Relaxed structures from a DFT study of Sb on Al's site in AlAs (F-43m)

They can include metastable forms and reference structures, such as a clean host or a free molecule. Learned potentials proposed many of the starting structures, and made any amorphous part.

A periodic cell (Al26As27Sb, charge +2), relaxed in r2SCAN:
54
Lattice="-8.5181 0 8.5181 0 8.5181 8.5181 -8.5181 8.5181 0" pbc="T T T"
Al -2.896 2.895 0.043
Al -5.646 5.641 0.073
Al -2.841 5.648 2.845
Al -2.867 0.045 2.873
Al -5.663 2.821 2.851
Al -0.044 2.89 2.894
Al -8.441 5.639 2.876
Al -5.621 8.439 2.899
As -4.255 4.24 4.263
As -7.09 7.09 4.294
As -9.926 9.928 4.275
Al -5.648 0.043 5.647
Al -8.471 2.896 5.618
Al -0.069 5.643 5.647
Al -2.901 8.445 5.616
Al -5.669 5.646 5.681
Al -11.352 5.708 5.685
Al -8.514 8.516 5.698
Al -11.364 11.341 5.675
Al -5.701 11.357 5.698
As -7.108 4.265 7.11
As -9.935 7.104 7.102
As -4.284 7.095 7.097
As -12.767 9.927 7.11
As -7.1 9.935 7.103
As -9.939 12.745 7.097
Sb -8.525 0.066 8.512
Al -5.626 2.889 8.478
Al -2.869 5.643 8.453
Al -8.518 5.699 8.518
Al -11.341 8.516 8.52
Al -5.694 8.518 8.517
Al -8.517 11.341 8.52
As -9.927 4.266 9.927
As -12.747 7.092 9.944
As -7.101 7.105 9.933
As -9.936 9.934 9.934
As -4.266 9.927 9.928
As -7.09 12.739 9.945
As -12.765 12.802 9.959
As -9.994 15.531 10.009
As -15.49 10.032 10.067
Al -5.687 5.706 11.35
Al -8.521 8.517 11.339
Al -11.34 11.356 11.333
As -9.941 7.095 12.749
As -7.107 9.927 12.764
As -12.781 9.981 12.773
As -15.595 12.801 12.79
As -9.965 12.803 12.759
As -12.777 15.616 12.775
As -10.069 10.048 15.478
As -12.794 12.803 15.591
As -15.551 15.532 15.556

A periodic cell (Al26As27Sb, charge -2), relaxed in r2SCAN:
54
Lattice="-8.5181 0 8.5181 0 8.5181 8.5181 -8.5181 8.5181 0" pbc="T T T"
Al -5.716 2.925 2.803
Al -2.904 0.106 2.945
Al -8.575 5.686 2.898
As -7.111 7.139 4.232
As -4.264 4.301 4.255
As -9.911 10.015 4.255
Al -5.579 0.102 5.621
Al -8.492 2.798 5.746
Al -5.717 5.706 5.674
Al -8.531 8.546 5.667
Al -2.835 8.503 5.686
Al -11.345 11.379 5.69
As -7.082 4.264 7.115
As -9.933 7.114 7.101
As -4.297 7.112 7.095
As -12.777 10.013 7.122
As -7.09 9.96 7.094
As -9.94 12.793 7.095
Sb -8.858 16.198 8.211
Al -11.296 2.804 8.542
Al -14.141 5.69 8.456
Al -8.51 5.681 8.526
Al -2.829 5.729 8.503
Al -11.367 8.547 8.503
Al -5.687 8.53 8.53
Al -8.535 11.366 8.501
Al -14.261 11.333 8.624
As -15.744 9.879 9.801
As -12.801 7.138 9.922
As -9.943 9.961 9.947
As -12.781 12.771 9.903
As -7.146 12.871 9.889
As -9.921 4.265 9.955
As -7.075 7.093 9.963
As -4.285 9.987 9.952
As -10.349 15.417 10.337
Al -11.362 5.708 11.322
Al -14.285 8.607 11.265
Al -16.927 11.333 11.287
Al -8.507 8.532 11.352
Al -11.394 11.368 11.371
Al -14.158 14.171 11.393
As -9.94 7.113 12.743
As -12.793 9.897 12.762
As -7.083 9.986 12.753
As -9.918 12.704 12.837
As -15.645 12.768 12.771
As -12.75 15.636 12.81
Al -8.528 5.722 14.201
Al -14.184 11.366 14.162
Al -11.346 14.176 14.204
As -15.248 15.44 15.228
As -9.937 9.897 15.622
As -12.721 12.711 15.633

A periodic cell (Al26As27Sb, charge -1, atomic moments summing to 0.4 μB), relaxed in r2SCAN:
54
Lattice="-8.5181 0 8.5181 0 8.5181 8.5181 -8.5181 8.5181 0" pbc="T T T"
Sb -8.026 7.918 0.477
Al -0.044 2.875 2.831
As -4.285 4.312 4.233
As -9.981 9.976 4.248
As -7.133 7.133 4.255
Al -2.851 2.907 5.666
Al -5.708 5.72 5.667
Al -8.551 8.547 5.666
As -7.116 4.283 7.073
As -9.963 7.113 7.073
As -4.278 7.125 7.091
As -12.786 9.978 7.057
As -7.123 9.962 7.084
As -9.946 12.848 7.093
Al -5.684 2.879 8.475
Al -8.536 5.691 8.501
Al -2.917 5.677 8.526
Al -11.369 8.546 8.486
Al -5.697 8.541 8.513
Al -8.537 11.387 8.5
As -9.964 4.283 9.919
As -12.78 7.131 9.903
As -7.116 7.113 9.922
As -9.952 9.962 9.914
As -4.296 9.992 9.919
As -12.805 12.755 9.934
As -7.135 12.832 9.9
As -15.485 10.111 10.066
As -10.238 15.469 10.182
Al -11.368 5.719 11.329
Al -5.704 5.675 11.335
Al -8.524 8.541 11.342
Al -5.72 11.416 11.318
Al -14.173 8.526 11.38
Al -2.947 8.577 11.389
Al -11.368 11.358 11.372
Al -8.559 14.194 11.387
As -7.118 9.992 12.743
As -15.624 12.752 12.749
As -12.804 15.61 12.749
As -9.946 7.125 12.761
As -12.737 9.92 12.816
As -9.935 12.733 12.816
Al -8.513 5.675 14.121
Al -5.643 8.579 14.088
Al -14.182 11.357 14.186
Al -11.379 14.179 14.175
Al -11.282 8.563 14.276
Al -8.571 11.299 14.265
As -15.364 15.463 15.307
As -12.737 12.732 15.619
As -9.798 9.825 15.76
Al -11.292 11.298 16.984
Al -14.166 14.193 16.995

A periodic cell (Al26As27Sb, charge +1, atomic moments summing to 0.5 μB), relaxed in r2SCAN:
54
Lattice="-8.5181 0 8.5181 0 8.5181 8.5181 -8.5181 8.5181 0" pbc="T T T"
Al -2.863 2.866 0.039
Al -5.631 5.642 0.01
Al -5.678 2.852 2.835
Al -2.843 5.673 2.843
Al -2.89 0.034 2.892
Al -0.039 2.873 2.872
Al -8.494 5.648 2.874
Al -5.644 8.473 2.867
As -4.253 4.254 4.261
As -7.1 7.098 4.27
As -9.937 9.939 4.272
Al -5.617 0.03 5.616
Al -8.47 2.867 5.646
Al -0.015 5.64 5.629
Al -2.864 8.47 5.647
Al -11.345 5.68 5.679
Al -5.669 5.674 5.673
Al -8.516 8.522 5.688
Al -5.68 11.345 5.681
Al -11.349 11.366 5.685
As -7.097 4.277 7.099
As -9.935 7.1 7.094
As -4.269 7.099 7.104
As -12.762 9.937 7.093
As -7.098 9.94 7.1
As -9.928 12.787 7.103
Al -5.641 2.874 8.476
Al -2.878 5.645 8.499
Al -8.517 5.694 8.517
Al -11.345 8.52 8.512
Al -5.685 8.524 8.52
Al -8.514 11.358 8.516
Sb -8.497 16.996 8.523
As -9.934 4.275 9.935
As -12.763 7.095 9.928
As -7.095 7.102 9.934
As -9.931 9.938 9.929
As -4.269 9.941 9.94
As -12.779 12.768 9.948
As -7.097 12.787 9.928
As -15.506 10.061 10.045
As -10.092 15.511 10.087
Al -5.682 5.683 11.345
Al -8.513 8.521 11.344
Al -11.346 11.348 11.345
As -9.928 7.095 12.76
As -12.769 9.942 12.774
As -7.09 9.937 12.758
As -15.596 12.764 12.766
As -9.942 12.764 12.78
As -12.771 15.59 12.77
As -15.456 15.502 15.446
As -10.03 10.039 15.518
As -12.761 12.761 15.598

A periodic cell (Al26As27Sb), relaxed in r2SCAN:
54
Lattice="-8.5181 0 8.5181 0 8.5181 8.5181 -8.5181 8.5181 0" pbc="T T T"
Sb -8.363 8.257 0.163
Al -2.872 5.683 2.815
Al -0.044 2.843 2.864
Al -5.671 8.501 2.864
As -4.29 4.276 4.242
As -7.141 7.098 4.246
As -9.987 9.951 4.27
Al -2.859 2.876 5.686
Al -5.713 5.68 5.666
Al -2.818 8.446 5.704
Al -8.556 8.518 5.673
Al -5.675 11.311 5.683
As -7.113 4.253 7.096
As -9.957 7.083 7.093
As -4.292 7.079 7.108
As -12.789 9.945 7.071
As -7.126 9.927 7.099
As -9.949 12.821 7.099
Al -5.661 2.858 8.493
Al -2.919 5.634 8.543
Al -8.536 5.665 8.516
Al -11.376 8.516 8.495
Al -5.704 8.508 8.522
Al -8.541 11.368 8.502
Al -2.815 11.293 8.551
As -9.956 4.252 9.94
As -12.811 7.1 9.904
As -7.107 7.073 9.936
As -9.944 9.925 9.917
As -4.305 9.949 9.944
As -7.14 12.844 9.89
As -12.792 12.722 9.959
As -15.505 10.1 10.052
As -10.245 15.477 10.163
Al -8.52 8.506 11.338
Al -5.725 11.41 11.316
Al -2.948 8.54 11.422
Al -11.357 11.312 11.369
Al -14.215 14.156 11.356
Al -8.588 14.165 11.392
As -9.936 7.076 12.75
As -7.095 9.946 12.734
As -12.745 9.885 12.814
As -15.617 12.713 12.767
As -9.938 12.701 12.82
As -12.783 15.557 12.764
Al -8.507 5.63 14.126
Al -5.611 8.538 14.085
Al -8.489 11.3 14.216
Al -11.36 14.157 14.194
As -15.387 15.469 15.298
As -12.727 12.692 15.615
As -9.899 9.87 15.65
Al -14.157 14.16 16.959

A periodic cell (Al26As27Sb), relaxed in r2SCAN:
54
Lattice="-8.5181 0 8.5181 0 8.5181 8.5181 -8.5181 8.5181 0" pbc="T T T"
Al -2.772 2.761 0.053
Sb -8.212 8.196 0.322
Al -2.867 5.698 2.834
Al -0.027 2.892 2.888
As -7.136 7.128 4.233
As -4.277 4.278 4.255
As -9.963 9.953 4.26
Al -5.616 0.031 5.589
Al -8.485 2.771 5.75
Al -2.84 2.868 5.682
Al -11.351 5.651 5.701
Al -5.709 5.703 5.651
Al -8.538 8.534 5.682
Al -5.647 11.337 5.711
Al -2.781 8.465 5.751
As -7.099 4.284 7.097
As -9.945 7.106 7.102
As -4.288 7.087 7.107
As -7.11 9.945 7.108
As -12.776 9.956 7.082
As -9.94 12.814 7.107
Al -5.64 2.895 8.492
Al -2.913 5.637 8.53
Al -8.522 5.688 8.524
Al -11.363 8.532 8.512
Al -5.691 8.519 8.527
Al -8.529 11.371 8.52
As -12.801 7.122 9.921
As -7.097 7.095 9.948
As -9.938 9.943 9.94
As -7.134 12.843 9.913
As -9.946 4.281 9.951
As -4.299 9.962 9.953
As -12.774 12.744 9.969
As -15.453 10.182 10.101
As -10.244 15.481 10.146
Al -5.718 11.409 11.339
Al -14.154 8.544 11.409
Al -8.516 8.517 11.356
Al -2.941 8.548 11.421
Al -11.342 11.338 11.393
Al -14.198 14.179 11.364
Al -8.583 14.172 11.405
As -9.931 7.091 12.77
As -7.096 9.956 12.758
As -15.587 12.741 12.794
As -12.773 15.577 12.786
As -12.706 9.914 12.856
As -9.921 12.709 12.859
Al -8.509 5.638 14.14
As -15.41 15.485 15.333
As -9.812 9.798 15.744
As -12.699 12.704 15.656
Al -14.151 14.169 16.992

A periodic cell (Al63As64Sb, charge +2), relaxed in r2SCAN:
128
Lattice="-11.3574 0 11.3574 0 11.3574 11.3574 -11.3574 11.3574 0" pbc="T T T"
Al -2.895 2.895 0.048
Al -5.681 5.68 0.014
Al -8.466 8.466 0.06
Al -5.688 2.845 2.849
Al -2.883 0.052 2.886
Al -0.049 2.892 2.895
Al -8.503 5.659 2.853
Al -2.849 5.683 2.851
Al -11.295 8.465 2.892
Al -5.664 8.498 2.855
Al -8.457 11.295 2.901
As -4.257 4.252 4.26
As -7.094 7.088 4.263
As -9.932 9.934 4.286
As -12.771 12.774 4.279
Al -5.677 0.012 5.679
Al -8.507 2.845 5.667
Al -2.847 2.844 5.692
Al -11.341 5.68 5.676
Al -5.676 5.666 5.681
Al -0.014 5.68 5.681
Al -14.193 8.525 5.688
Al -8.501 8.497 5.694
Al -2.853 8.499 5.666
Al -5.679 11.339 5.678
Al -11.354 11.355 5.709
Al -8.52 14.198 5.696
As -7.097 4.252 7.1
As -9.936 7.098 7.103
As -4.26 7.089 7.097
As -12.776 9.935 7.106
As -7.099 9.936 7.102
As -15.612 12.773 7.104
As -9.932 12.779 7.106
As -12.773 15.611 7.103
Al -8.471 0.051 8.472
Al -5.666 2.844 8.511
Al -11.306 2.895 8.46
Al -14.197 5.697 8.517
Al -8.505 5.683 8.508
Al -2.85 5.66 8.508
Al -17.027 8.525 8.521
Al -11.351 8.519 8.523
Al -5.69 8.499 8.505
Al -0.059 8.466 8.467
Al -2.9 11.297 8.456
Al -14.191 11.358 8.524
Al -8.52 11.35 8.523
Al -11.359 14.189 8.524
Al -5.696 14.199 8.519
Al -8.524 17.027 8.523
As -9.939 4.275 9.94
As -12.779 7.104 9.936
As -7.101 7.098 9.938
As -15.609 9.935 9.938
As -9.937 9.938 9.939
As -4.281 9.936 9.935
As -18.437 12.774 9.943
As -12.775 12.775 9.94
As -7.102 12.779 9.933
As -15.613 15.611 9.942
As -9.934 15.61 9.936
As -12.776 18.433 9.938
Al -8.462 2.892 11.31
Al -5.676 5.68 11.345
Al -2.888 8.467 11.3
Sb -11.361 0.028 11.352
Al -11.357 5.704 11.357
Al -14.192 8.519 11.363
Al -8.521 8.519 11.353
Al -17.008 11.355 11.36
Al -11.356 11.354 11.358
Al -5.705 11.356 11.356
Al -14.191 14.189 11.355
Al -8.521 14.189 11.361
Al -11.356 17.006 11.358
As -12.774 4.275 12.775
As -15.612 7.098 12.778
As -9.935 7.104 12.779
As -18.43 9.935 12.782
As -12.776 9.938 12.777
As -7.104 9.936 12.777
As -15.61 12.779 12.782
As -9.938 12.775 12.775
As -4.275 12.775 12.773
As -18.446 15.628 12.791
As -12.778 15.61 12.78
As -7.099 15.611 12.774
As -9.935 18.431 12.779
As -15.619 18.455 12.786
As -21.192 12.866 12.882
As -12.852 21.207 12.857
Al -8.517 5.696 14.197
Al -11.362 8.519 14.193
Al -5.686 8.525 14.194
Al -14.193 11.35 14.193
Al -8.521 11.359 14.192
Al -17.02 14.198 14.194
Al -11.353 14.189 14.192
Al -14.191 17.027 14.191
As -12.777 7.098 15.612
As -15.614 9.936 15.615
As -9.937 9.936 15.609
As -18.446 12.796 15.626
As -12.782 12.779 15.61
As -7.101 12.774 15.612
As -21.281 15.628 15.626
As -15.617 15.626 15.615
As -9.939 15.611 15.614
As -18.453 18.464 15.618
As -12.786 18.454 15.62
As -15.618 21.292 15.62
Al -8.521 8.525 17.027
Al -11.359 11.356 17.007
Al -14.195 14.199 17.018
Al -17.036 17.042 17.035
As -12.78 9.936 18.431
As -15.627 12.797 18.445
As -9.941 12.775 18.436
As -12.792 15.629 18.444
As -18.456 15.626 18.455
As -21.286 18.455 18.453
As -15.619 18.464 18.453
As -18.452 21.291 18.452
As -12.884 12.874 21.185
As -21.215 21.207 21.217
As -15.627 15.629 21.28
As -18.453 18.455 21.285

A periodic cell (Al63As64Sb, charge -1, atomic moments summing to 0.4 μB), relaxed in r2SCAN:
128
Lattice="-11.3574 0 11.3574 0 11.3574 11.3574 -11.3574 11.3574 0" pbc="T T T"
Sb -10.859 10.804 0.491
Al -2.842 5.678 2.835
Al -0.029 2.889 2.869
Al -8.491 11.355 2.864
As -4.261 4.262 4.262
As -7.101 7.107 4.255
As -9.948 9.943 4.268
As -12.787 12.778 4.264
Al -2.843 2.842 5.687
Al -5.679 5.687 5.677
Al -8.524 8.525 5.679
Al -11.364 11.353 5.686
Al -5.643 11.351 5.713
Al -8.502 14.18 5.684
Al -11.343 17.015 5.676
As -7.094 4.262 7.096
As -9.937 7.096 7.094
As -4.256 7.105 7.1
As -12.782 9.928 7.099
As -7.096 9.935 7.103
As -15.618 12.775 7.095
As -9.941 12.775 7.101
As -12.778 15.621 7.1
Al -8.521 5.679 8.514
Al -2.834 5.686 8.522
Al -11.358 8.508 8.518
Al -5.678 8.519 8.526
Al -14.201 11.35 8.513
Al -8.514 11.357 8.521
Al -17.025 14.2 8.513
Al -11.359 14.196 8.518
Al -5.651 14.178 8.525
Al -8.497 17.021 8.525
As -9.942 4.26 9.918
As -12.775 7.086 9.938
As -7.093 7.085 9.944
As -15.613 9.928 9.931
As -9.933 9.93 9.939
As -4.258 9.943 9.93
As -18.447 12.779 9.926
As -12.777 12.77 9.937
As -7.092 12.77 9.944
As -15.612 15.621 9.935
As -9.936 15.611 9.938
As -12.771 18.466 9.944
Al -8.484 2.891 11.326
Al -17.026 11.352 11.35
Al -11.352 5.661 11.361
Al -14.195 8.508 11.356
Al -8.513 8.507 11.362
Al -2.911 8.472 11.352
Al -11.356 11.349 11.358
Al -5.669 11.348 11.369
Al -14.195 14.197 11.355
Al -8.514 14.192 11.36
Al -17.037 17.016 11.37
Al -11.353 17.03 11.36
Al -5.645 16.996 11.352
As -12.795 4.259 12.771
As -15.619 7.095 12.777
As -9.935 7.087 12.779
As -18.445 9.942 12.765
As -12.775 9.93 12.781
As -7.094 9.928 12.784
As -15.611 12.776 12.773
As -9.934 12.769 12.78
As -4.269 12.797 12.774
As -18.434 15.611 12.785
As -12.775 15.611 12.778
As -7.1 15.62 12.779
As -15.639 18.409 12.79
As -9.944 18.455 12.769
As -21.125 12.998 12.943
As -13.065 21.108 12.998
Al -17.033 8.525 14.189
Al -11.352 8.507 14.202
Al -8.511 11.349 14.204
Al -14.193 11.357 14.2
Al -17.029 14.181 14.212
Al -11.354 14.193 14.201
Al -5.686 14.202 14.195
Al -19.875 17.015 14.196
Al -14.189 17.021 14.217
Al -8.525 17.041 14.188
Al -17.033 19.858 14.204
Al -11.372 19.854 14.221
Al -2.929 11.382 14.253
As -12.77 7.085 15.621
As -15.61 9.934 15.618
As -9.93 9.927 15.621
As -12.77 12.771 15.623
As -7.091 12.773 15.623
As -21.287 15.609 15.635
As -15.605 15.596 15.631
As -9.935 15.62 15.614
As -18.455 18.433 15.616
As -18.415 12.756 15.655
As -12.764 18.411 15.658
As -15.645 21.278 15.653
Al -14.187 8.519 17.036
Al -11.345 11.348 17.045
Al -8.518 14.201 17.028
Al -17.029 17.017 17.043
Al -19.867 19.858 17.038
Al -14.197 19.85 17.04
Al -17.032 22.696 17.038
Al -14.189 14.178 17.063
Al -11.361 16.997 17.068
As -9.939 12.797 18.445
As -21.282 18.408 18.432
As -18.417 21.277 18.425
As -12.783 9.943 18.456
As -15.578 12.745 18.493
As -18.441 15.595 18.466
As -12.757 15.576 18.485
As -15.604 18.428 18.466
Al -11.362 8.472 19.803
Al -8.458 11.383 19.784
Al -11.397 14.125 19.942
Al -14.188 16.998 19.883
Al -17.03 19.85 19.874
Al -14.118 11.393 19.954
As -21.068 21.106 21.002
As -15.586 15.576 21.313
As -18.411 18.41 21.307
As -12.655 12.667 21.416
Al -14.13 14.125 22.673
Al -19.849 19.854 22.7

A periodic cell (Al63As64Sb, charge +1, atomic moments summing to 0.5 μB), relaxed in r2SCAN:
128
Lattice="-11.3574 0 11.3574 0 11.3574 11.3574 -11.3574 11.3574 0" pbc="T T T"
Al -2.881 2.88 0.036
Al -5.674 5.671 0.007
Al -8.465 8.469 0.016
Al -5.688 2.848 2.847
Al -8.514 5.678 2.842
Al -2.847 5.687 2.847
Al -5.673 8.512 2.842
Al -2.901 0.028 2.901
Al -0.033 2.885 2.886
Al -11.338 8.47 2.89
Al -8.477 11.325 2.88
As -4.261 4.263 4.261
As -7.099 7.101 4.258
As -9.942 9.939 4.268
As -12.781 12.779 4.272
Al -5.677 0.004 5.678
Al -8.509 2.848 5.669
Al -2.847 2.847 5.688
Al -11.349 5.672 5.682
Al -5.679 5.682 5.678
Al -0.006 5.672 5.676
Al -14.196 8.515 5.687
Al -8.514 8.512 5.685
Al -2.844 8.511 5.671
Al -5.676 11.342 5.68
Al -11.36 11.358 5.695
Al -8.518 14.191 5.686
As -7.097 4.263 7.096
As -9.938 7.1 7.099
As -4.259 7.101 7.099
As -12.779 9.936 7.102
As -7.101 9.937 7.101
As -15.616 12.779 7.099
As -9.938 12.778 7.103
As -12.778 15.618 7.101
Al -8.455 0.027 8.454
Al -5.67 2.847 8.511
Al -11.32 2.88 8.475
Al -14.194 5.68 8.519
Al -8.51 5.687 8.511
Al -2.843 5.677 8.514
Al -17.026 8.514 8.516
Al -11.355 8.518 8.52
Al -5.685 8.511 8.514
Al -0.019 8.466 8.463
Al -2.877 11.32 8.479
Al -14.196 11.36 8.519
Al -8.521 11.354 8.521
Al -11.36 14.195 8.52
Al -5.684 14.19 8.52
Al -8.516 17.023 8.517
As -9.936 4.273 9.937
As -12.778 7.1 9.936
As -7.098 7.099 9.939
As -15.612 9.935 9.934
As -9.938 9.937 9.939
As -4.27 9.937 9.942
As -18.443 12.778 9.934
As -12.776 12.777 9.938
As -7.102 12.778 9.938
As -15.613 15.618 9.936
As -9.937 15.614 9.937
As -12.775 18.455 9.94
Al -8.471 2.885 11.324
Al -2.893 8.468 11.338
Al -11.357 5.693 11.358
Al -5.68 5.672 11.351
Al -14.195 8.518 11.359
Al -8.519 8.518 11.356
Al -17.02 11.357 11.353
Al -11.357 11.357 11.357
Al -5.695 11.357 11.361
Al -14.194 14.195 11.354
Al -8.52 14.195 11.361
Al -11.357 17.025 11.356
Sb -11.348 22.682 11.363
As -12.778 4.273 12.779
As -15.616 7.099 12.775
As -9.935 7.1 12.779
As -18.446 9.938 12.771
As -12.776 9.937 12.776
As -7.102 9.935 12.78
As -15.612 12.777 12.776
As -9.938 12.777 12.777
As -4.273 12.778 12.781
As -18.443 15.625 12.785
As -12.776 15.614 12.776
As -7.101 15.618 12.777
As -15.634 18.434 12.786
As -9.94 18.456 12.773
As -21.179 12.907 12.893
As -12.937 21.163 12.932
Al -8.518 5.681 14.196
Al -11.359 8.517 14.195
Al -5.686 8.515 14.198
Al -14.193 11.354 14.193
Al -8.518 11.36 14.196
Al -17.028 14.191 14.195
Al -11.354 14.195 14.194
Al -14.196 17.024 14.197
As -12.776 7.098 15.616
As -15.614 9.937 15.613
As -9.934 9.935 15.612
As -18.442 12.78 15.628
As -12.776 12.778 15.611
As -7.098 12.778 15.616
As -21.287 15.624 15.628
As -15.615 15.611 15.617
As -9.936 15.618 15.612
As -12.784 18.435 15.635
As -18.454 18.45 15.616
As -15.636 21.284 15.637
Al -8.516 8.514 17.027
Al -11.354 11.356 17.019
Al -14.194 14.191 17.029
Al -17.034 17.03 17.036
As -12.772 9.936 18.443
As -15.624 12.779 18.447
As -9.933 12.777 18.441
As -12.782 15.621 18.447
As -21.285 18.433 18.436
As -18.434 21.283 18.434
As -18.453 15.611 18.455
As -15.615 18.45 18.455
As -21.137 21.16 21.13
As -12.882 12.891 21.189
As -15.624 15.621 21.288
As -18.435 18.433 21.285

A periodic cell (Al63As64Sb), relaxed in r2SCAN:
128
Lattice="-11.3574 0 11.3574 0 11.3574 11.3574 -11.3574 11.3574 0" pbc="T T T"
Al -2.845 2.837 0.044
Al -5.657 5.644 0.012
Sb -11.283 11.243 0.077
Al -5.684 8.514 2.834
Al -5.687 2.834 2.853
Al -2.841 5.678 2.852
Al -14.266 11.352 2.92
Al -8.483 11.355 2.875
Al -11.364 14.238 2.898
As -4.26 4.254 4.265
As -7.102 7.096 4.255
As -9.947 9.935 4.253
As -12.783 12.774 4.272
Al -8.505 2.834 5.671
Al -11.345 5.644 5.702
Al -5.68 5.676 5.678
Al -14.188 8.49 5.7
Al -8.523 8.513 5.675
Al -2.836 8.501 5.677
Al -17.024 11.34 5.693
Al -11.36 11.349 5.688
Al -5.66 11.331 5.699
Al -14.199 14.194 5.693
Al -8.506 14.175 5.699
Al -11.353 17.013 5.691
As -7.092 4.254 7.099
As -9.932 7.09 7.102
As -4.258 7.09 7.101
As -12.772 9.924 7.108
As -7.099 9.922 7.105
As -15.61 12.77 7.106
As -9.936 12.761 7.11
As -12.778 15.608 7.11
Al -11.313 2.837 8.514
Al -14.177 5.651 8.539
Al -8.505 5.678 8.519
Al -17.017 8.491 8.527
Al -11.35 8.505 8.527
Al -5.681 8.501 8.524
Al -14.193 11.347 8.523
Al -8.515 11.34 8.529
Al -2.84 11.311 8.519
Al -19.796 11.354 8.45
Al -17.022 14.194 8.517
Al -11.356 14.185 8.525
Al -5.664 14.165 8.539
Al -14.193 17.031 8.524
Al -8.503 17.006 8.527
As -9.92 4.262 9.945
As -15.608 9.924 9.944
As -18.444 12.774 9.933
As -12.772 12.763 9.944
As -15.606 15.608 9.939
As -9.935 15.602 9.947
As -12.773 18.459 9.944
As -12.765 7.085 9.951
As -7.088 7.083 9.951
As -9.93 9.921 9.952
As -4.262 9.916 9.952
As -7.095 12.756 9.953
Al -11.343 5.672 11.372
Al -14.189 8.506 11.366
Al -8.506 8.501 11.371
Al -17.028 11.349 11.355
Al -11.351 11.344 11.365
Al -5.678 11.337 11.376
Al -19.816 14.239 11.352
Al -14.191 14.185 11.36
Al -8.515 14.181 11.367
Al -17.025 17.013 11.366
Al -11.357 17.027 11.359
Al -14.252 19.811 11.375
As -12.771 4.261 12.795
As -15.614 7.09 12.782
As -9.921 7.081 12.796
As -18.463 9.935 12.768
As -12.765 9.921 12.786
As -7.086 9.914 12.797
As -15.606 12.762 12.78
As -9.929 12.757 12.788
As -4.267 12.765 12.799
As -18.418 15.617 12.797
As -12.769 15.602 12.782
As -7.102 15.608 12.786
As -15.634 18.401 12.8
As -9.947 18.471 12.768
As -21.139 12.973 12.932
As -13.02 21.12 12.99
Al -11.346 8.501 14.209
Al -14.188 11.341 14.201
Al -8.506 11.34 14.21
Al -17.017 14.175 14.212
Al -11.349 14.182 14.201
Al -19.86 17.014 14.214
Al -14.188 17.005 14.216
Al -8.526 17.041 14.189
Al -17.025 19.848 14.218
Al -11.381 19.829 14.244
As -12.767 7.083 15.627
As -15.612 9.922 15.616
As -9.92 9.914 15.629
As -12.763 12.757 15.621
As -7.087 12.762 15.628
As -15.599 15.586 15.639
As -9.93 15.608 15.614
As -18.44 18.427 15.636
As -18.422 12.76 15.652
As -21.279 15.617 15.656
As -12.771 18.403 15.66
As -15.637 21.264 15.668
Al -11.34 11.338 17.038
Al -19.857 19.849 17.049
Al -14.177 14.165 17.053
Al -17.019 17.006 17.056
As -9.916 12.766 18.448
As -21.276 18.402 18.44
As -18.407 21.265 18.437
As -12.765 9.917 18.453
As -15.602 12.749 18.473
As -18.437 15.586 18.474
As -12.761 15.589 18.474
As -15.598 18.423 18.476
Al -22.7 19.813 19.823
As -21.085 21.122 21.055
As -12.833 12.843 21.241
As -15.599 15.588 21.312
As -18.415 18.404 21.301
Al -19.83 19.829 22.692

A periodic cell (Al26As27Sb), relaxed in r2SCAN:
54
Lattice="-8.5181 0 8.5181 0 8.5181 8.5181 -8.5181 8.5181 0" pbc="T T T"
Al -2.8 2.78 0.041
Sb -8.27 8.243 0.261
Al -0.044 2.903 2.881
As -4.298 4.293 4.231
As -7.153 7.135 4.229
As -9.982 9.967 4.253
Al -5.721 5.71 5.643
Al -8.49 2.781 5.73
Al -2.864 2.887 5.664
Al -8.558 8.544 5.672
Al -2.797 8.468 5.735
Al -5.666 11.337 5.7
As -7.11 4.288 7.087
As -9.957 7.107 7.092
As -4.302 7.096 7.099
As -7.127 9.947 7.099
As -12.791 9.97 7.065
As -9.961 12.828 7.089
Al -5.649 2.903 8.484
Al -8.532 5.693 8.515
Al -2.924 5.651 8.523
Al -11.376 8.544 8.491
Al -5.71 8.523 8.521
Al -8.55 11.382 8.498
As -9.96 4.287 9.937
As -12.817 7.133 9.896
As -7.105 7.092 9.944
As -9.95 9.948 9.922
As -4.316 9.967 9.941
As -7.158 12.856 9.889
As -12.78 12.749 9.964
As -15.475 10.187 10.088
As -10.257 15.5 10.14
Al -11.403 5.71 11.328
Al -8.528 8.524 11.339
Al -5.737 11.427 11.312
Al -14.174 8.544 11.39
Al -2.96 8.559 11.42
Al -11.351 11.338 11.382
Al -14.208 14.178 11.361
Al -8.6 14.185 11.388
As -9.948 7.098 12.748
As -7.108 9.967 12.734
As -12.726 9.913 12.842
As -15.604 12.749 12.791
As -9.928 12.716 12.842
As -12.789 15.581 12.782
Al -8.527 5.653 14.129
Al -5.631 8.562 14.092
Al -11.361 14.172 14.206
As -15.429 15.505 15.316
As -12.723 12.714 15.638
As -9.843 9.829 15.723
Al -14.175 14.184 16.965
